Relaxed structures: WMoSTe3

In WMoSTe3, one Mo atom in 4 was replaced by V or In. All runs used one cell of 24 atoms, in which the atoms and the lattice relaxed.

WMoSTe3 (P3m1), relaxed in rev-vdW-DF2 (VASP):
{"group": "P3m1", "cell": {"a": 3.441, "c": 13.618}, "sites": [["Mo", "1c", "2/3", "1/3", 0.7324], ["S", "1b", "1/3", "2/3", 0.626], ["Te", "1b", "1/3", "2/3", 0.8703], ["Te", "1c", "2/3", "1/3", 0.1205], ["Te", "1c", "2/3", "1/3", 0.3939], ["W", "1b", "1/3", "2/3", 0.2569]]}

V substituting for Mo in WMoSTe3 (P3m1), 1 in 4, spin-polarized, relaxed in rev-vdW-DF2 (VASP):
{"group": "P3m1", "cell": {"a": 6.904, "c": 13.51}, "sites": [["Mo", "3d", 0.0003, 0.5002, 0.729], ["S", "1b", "1/3", "2/3", 0.6241], ["S", "3d", 0.3264, 0.1632, 0.6274], ["Te", "1a", 0, 0, 0.1216], ["Te", "1a", 0, 0, 0.3964], ["Te", "1b", "1/3", "2/3", 0.8678], ["Te", "3d", 0.0001, 0.5001, 0.1214], ["Te", "3d", 0.3304, 0.1652, 0.8673], ["Te", "3d", 0.5001, 0.0003, 0.3966], ["V", "1a", 0, 0, 0.7294], ["W", "1b", "1/3", "2/3", 0.2591], ["W", "3d", 0.3335, 0.1668, 0.2589]]}

In substituting for Mo in WMoSTe3 (P3m1), 1 in 4, spin-polarized, relaxed in rev-vdW-DF2 (VASP):
{"group": "P3m1", "cell": {"a": 7.043, "c": 13.456}, "sites": [["In", "1a", 0, 0, 0.7114], ["Mo", "3d", 0.5029, 0.0058, 0.7309], ["S", "1b", "1/3", "2/3", 0.631], ["S", "3d", 0.3628, 0.1814, 0.6204], ["Te", "1a", 0, 0, 0.1239], ["Te", "1a", 0, 0, 0.3953], ["Te", "1b", "1/3", "2/3", 0.8674], ["Te", "3d", 0.0001, 0.5001, 0.1236], ["Te", "3d", 0.0005, 0.5002, 0.3954], ["Te", "3d", 0.3474, 0.1737, 0.874], ["W", "1b", "1/3", "2/3", 0.2593], ["W", "3d", 0.3336, 0.1668, 0.2595]]}
